Relaxed structures: PtTe

In PtTe, one Te atom in 26 was replaced by P, Se or I. All runs used one cell of 52 atoms, in which the atoms and the lattice relaxed.

PtTe (R-3m), relaxed in HSE06+D3(BJ):
{"group": "R-3m", "cell": {"a": 3.922, "c": 19.175}, "sites": [["Pt", "6c", 0, 0, 0.129], ["Te", "6c", 0, 0, 0.3988]]}

P substituting for Te in PtTe (R-3m), 1 in 26, relaxed in r2SCAN+D3(BJ):
{"group": "R3", "cell": {"a": 14.218, "c": 20.22}, "sites": [["P", "3a", 0, 0, 0.8166], ["Pt", "3a", 0, 0, 0.2534], ["Pt", "3a", 0, 0, 0.5144], ["Pt", "9b", 0.0242, 0.4359, 0.921], ["Pt", "9b", 0.0246, 0.4359, 0.181], ["Pt", "9b", 0.0495, 0.8764, 0.8444], ["Pt", "9b", 0.0515, 0.8717, 0.588], ["Pt", "9b", 0.1017, 0.7425, 0.1804], ["Pt", "9b", 0.1017, 0.7457, 0.92], ["Pt", "9b", 0.1775, 0.0507, 0.9218], ["Pt", "9b", 0.1809, 0.0513, 0.1807], ["Te", "3a", 0, 0, 0.9878], ["Te", "9b", 0.0255, 0.4348, 0.6491], ["Te", "9b", 0.0273, 0.4367, 0.4518], ["Te", "9b", 0.0495, 0.8699, 0.3141], ["Te", "9b", 0.0511, 0.872, 0.1192], ["Te", "9b", 0.1034, 0.7441, 0.6499], ["Te", "9b", 0.1037, 0.7432, 0.4517], ["Te", "9b", 0.1785, 0.051, 0.65], ["Te", "9b", 0.1796, 0.051, 0.4529]]}

P substituting for Te in PtTe (R-3m), 1 in 26, relaxed in rVV10:
{"group": "R3", "cell": {"a": 14.51, "c": 20.741}, "sites": [["P", "3a", 0, 0, 0.189], ["Pt", "3a", 0, 0, 0.4855], ["Pt", "3a", 0, 0, 0.7466], ["Pt", "9b", 0.0224, 0.5872, 0.4133], ["Pt", "9b", 0.0258, 0.5912, 0.1528], ["Pt", "9b", 0.0508, 0.1782, 0.0782], ["Pt", "9b", 0.0513, 0.181, 0.8193], ["Pt", "9b", 0.1027, 0.3585, 0.1522], ["Pt", "9b", 0.1028, 0.3575, 0.4122], ["Pt", "9b", 0.1711, 0.1222, 0.1556], ["Pt", "9b", 0.1796, 0.1282, 0.4119], ["Te", "3a", 0, 0, 0.0135], ["Te", "9b", 0.0258, 0.5893, 0.6832], ["Te", "9b", 0.0278, 0.5902, 0.8815], ["Te", "9b", 0.051, 0.1783, 0.3496], ["Te", "9b", 0.0513, 0.1796, 0.5472], ["Te", "9b", 0.1012, 0.3586, 0.6838], ["Te", "9b", 0.1038, 0.3613, 0.8813], ["Te", "9b", 0.1791, 0.1281, 0.8807], ["Te", "9b", 0.1796, 0.1302, 0.6856]]}

P substituting for Te in PtTe (R-3m), 1 in 26, relaxed in HSE06+D3(BJ):
{"group": "R3", "cell": {"a": 14.098, "c": 19.19}, "sites": [["P", "3a", 0, 0, 0.1902], ["Pt", "3a", 0, 0, 0.4866], ["Pt", "3a", 0, 0, 0.7452], ["Pt", "9b", 0.0221, 0.5869, 0.4126], ["Pt", "9b", 0.0259, 0.5908, 0.1535], ["Pt", "9b", 0.0506, 0.1806, 0.8196], ["Pt", "9b", 0.0508, 0.1775, 0.0781], ["Pt", "9b", 0.1024, 0.3566, 0.4109], ["Pt", "9b", 0.1028, 0.3585, 0.1532], ["Pt", "9b", 0.1727, 0.1231, 0.1574], ["Pt", "9b", 0.1794, 0.1281, 0.4109], ["Te", "3a", 0, 0, 0.0104], ["Te", "9b", 0.0261, 0.5891, 0.6805], ["Te", "9b", 0.027, 0.5903, 0.8844], ["Te", "9b", 0.0507, 0.1774, 0.3461], ["Te", "9b", 0.0513, 0.1796, 0.5504], ["Te", "9b", 0.1012, 0.3594, 0.6811], ["Te", "9b", 0.103, 0.36, 0.8842], ["Te", "9b", 0.1788, 0.1285, 0.8835], ["Te", "9b", 0.1799, 0.1308, 0.6827]]}

Se substituting for Te in PtTe (R-3m), 1 in 26, relaxed in r2SCAN+D3(BJ):
{"group": "R3", "cell": {"a": 14.227, "c": 20.186}, "sites": [["Pt", "3a", 0, 0, 0.254], ["Pt", "3a", 0, 0, 0.5144], ["Pt", "9b", 0.025, 0.4366, 0.9214], ["Pt", "9b", 0.0256, 0.436, 0.1814], ["Pt", "9b", 0.0497, 0.8758, 0.847], ["Pt", "9b", 0.0512, 0.8721, 0.5885], ["Pt", "9b", 0.1019, 0.746, 0.9199], ["Pt", "9b", 0.102, 0.7424, 0.1806], ["Pt", "9b", 0.1798, 0.0513, 0.9224], ["Pt", "9b", 0.1801, 0.0509, 0.1806], ["Se", "3a", 0, 0, 0.7922], ["Te", "3a", 0, 0, 0.9836], ["Te", "9b", 0.0247, 0.4348, 0.6497], ["Te", "9b", 0.0276, 0.4374, 0.4533], ["Te", "9b", 0.0492, 0.8696, 0.315], ["Te", "9b", 0.051, 0.8713, 0.1194], ["Te", "9b", 0.1022, 0.7435, 0.6498], ["Te", "9b", 0.1042, 0.743, 0.453], ["Te", "9b", 0.1794, 0.0514, 0.6504], ["Te", "9b", 0.1795, 0.0511, 0.4528]]}

Se substituting for Te in PtTe (R-3m), 1 in 26, relaxed in rVV10:
{"group": "R3", "cell": {"a": 14.527, "c": 20.711}, "sites": [["Pt", "3a", 0, 0, 0.0232], ["Pt", "3a", 0, 0, 0.2837], ["Pt", "9b", 0.0249, 0.4365, 0.6906], ["Pt", "9b", 0.0257, 0.436, 0.9506], ["Pt", "9b", 0.0497, 0.8757, 0.6162], ["Pt", "9b", 0.0513, 0.8721, 0.3577], ["Pt", "9b", 0.1019, 0.7423, 0.95], ["Pt", "9b", 0.102, 0.7459, 0.6891], ["Pt", "9b", 0.1798, 0.0513, 0.6914], ["Pt", "9b", 0.1802, 0.0509, 0.9499], ["Se", "3a", 0, 0, 0.561], ["Te", "3a", 0, 0, 0.7528], ["Te", "9b", 0.0247, 0.4348, 0.4189], ["Te", "9b", 0.0276, 0.4374, 0.2224], ["Te", "9b", 0.0493, 0.8697, 0.0844], ["Te", "9b", 0.051, 0.8713, 0.8887], ["Te", "9b", 0.1023, 0.7435, 0.4191], ["Te", "9b", 0.1043, 0.7431, 0.2221], ["Te", "9b", 0.1792, 0.0514, 0.4198], ["Te", "9b", 0.1795, 0.0512, 0.2221]]}

Se substituting for Te in PtTe (R-3m), 1 in 26, relaxed in HSE06+D3(BJ):
{"group": "R3", "cell": {"a": 14.111, "c": 19.156}, "sites": [["Pt", "3a", 0, 0, 0.2552], ["Pt", "3a", 0, 0, 0.5134], ["Pt", "9b", 0.0246, 0.4365, 0.9225], ["Pt", "9b", 0.0259, 0.4363, 0.1806], ["Pt", "9b", 0.0495, 0.8761, 0.8455], ["Pt", "9b", 0.0511, 0.8723, 0.5896], ["Pt", "9b", 0.1015, 0.7464, 0.9205], ["Pt", "9b", 0.1022, 0.7424, 0.1798], ["Pt", "9b", 0.1798, 0.0512, 0.923], ["Pt", "9b", 0.1801, 0.0507, 0.18], ["Se", "3a", 0, 0, 0.7878], ["Te", "3a", 0, 0, 0.9863], ["Te", "9b", 0.0247, 0.4348, 0.6528], ["Te", "9b", 0.0274, 0.4371, 0.4505], ["Te", "9b", 0.0488, 0.8688, 0.3179], ["Te", "9b", 0.0508, 0.8712, 0.1166], ["Te", "9b", 0.1025, 0.7438, 0.6529], ["Te", "9b", 0.1041, 0.7431, 0.4499], ["Te", "9b", 0.1792, 0.0513, 0.654], ["Te", "9b", 0.1794, 0.051, 0.4496]]}

I substituting for Te in PtTe (R-3m), 1 in 26, relaxed in r2SCAN+D3(BJ):
{"group": "R3", "cell": {"a": 14.27, "c": 20.258}, "sites": [["I", "3a", 0, 0, 0.1398], ["Pt", "3a", 0, 0, 0.409], ["Pt", "3a", 0, 0, 0.6685], ["Pt", "9b", 0.0248, 0.5895, 0.3353], ["Pt", "9b", 0.0261, 0.5893, 0.0753], ["Pt", "9b", 0.0515, 0.1788, 0.7421], ["Pt", "9b", 0.0516, 0.1809, 0.0007], ["Pt", "9b", 0.1022, 0.359, 0.0752], ["Pt", "9b", 0.1032, 0.3603, 0.3355], ["Pt", "9b", 0.1792, 0.1278, 0.3351], ["Pt", "9b", 0.1816, 0.1299, 0.0734], ["Te", "3a", 0, 0, 0.9418], ["Te", "9b", 0.0247, 0.5891, 0.6068], ["Te", "9b", 0.0248, 0.5893, 0.8026], ["Te", "9b", 0.051, 0.1794, 0.4701], ["Te", "9b", 0.0522, 0.1815, 0.2751], ["Te", "9b", 0.1024, 0.3582, 0.8026], ["Te", "9b", 0.1024, 0.3583, 0.6068], ["Te", "9b", 0.1795, 0.1295, 0.6073], ["Te", "9b", 0.18, 0.128, 0.8031]]}

I substituting for Te in PtTe (R-3m), 1 in 26, relaxed in rVV10:
{"group": "R3", "cell": {"a": 14.571, "c": 20.766}, "sites": [["I", "3a", 0, 0, 0.7823], ["Pt", "3a", 0, 0, 0.2544], ["Pt", "3a", 0, 0, 0.5141], ["Pt", "9b", 0.0256, 0.4356, 0.1812], ["Pt", "9b", 0.0267, 0.4364, 0.9209], ["Pt", "9b", 0.0513, 0.8722, 0.5879], ["Pt", "9b", 0.052, 0.8697, 0.8499], ["Pt", "9b", 0.1021, 0.7436, 0.9212], ["Pt", "9b", 0.1035, 0.744, 0.1812], ["Pt", "9b", 0.1788, 0.0513, 0.181], ["Pt", "9b", 0.1808, 0.0516, 0.9222], ["Te", "3a", 0, 0, 0.9814], ["Te", "9b", 0.0249, 0.4357, 0.4537], ["Te", "9b", 0.025, 0.4357, 0.6497], ["Te", "9b", 0.0501, 0.8705, 0.3159], ["Te", "9b", 0.0518, 0.8719, 0.1199], ["Te", "9b", 0.1022, 0.7439, 0.4536], ["Te", "9b", 0.1022, 0.7442, 0.6496], ["Te", "9b", 0.1794, 0.0511, 0.453], ["Te", "9b", 0.1814, 0.0521, 0.6483]]}

I substituting for Te in PtTe (R-3m), 1 in 26, relaxed in HSE06+D3(BJ):
{"group": "R3", "cell": {"a": 14.15, "c": 19.222}, "sites": [["I", "3a", 0, 0, 0.7809], ["Pt", "3a", 0, 0, 0.2556], ["Pt", "3a", 0, 0, 0.5135], ["Pt", "9b", 0.0258, 0.4356, 0.1805], ["Pt", "9b", 0.0274, 0.4367, 0.9218], ["Pt", "9b", 0.0513, 0.8708, 0.848], ["Pt", "9b", 0.0514, 0.8723, 0.5893], ["Pt", "9b", 0.1015, 0.7439, 0.9216], ["Pt", "9b", 0.1039, 0.744, 0.1802], ["Pt", "9b", 0.1788, 0.0517, 0.18], ["Pt", "9b", 0.1806, 0.0514, 0.9233], ["Te", "3a", 0, 0, 0.985], ["Te", "9b", 0.0247, 0.4355, 0.4507], ["Te", "9b", 0.0251, 0.4361, 0.6526], ["Te", "9b", 0.0495, 0.8699, 0.3188], ["Te", "9b", 0.0522, 0.8719, 0.117], ["Te", "9b", 0.1022, 0.7445, 0.4506], ["Te", "9b", 0.1026, 0.7442, 0.6527], ["Te", "9b", 0.179, 0.0507, 0.4499], ["Te", "9b", 0.1823, 0.0524, 0.6512]]}
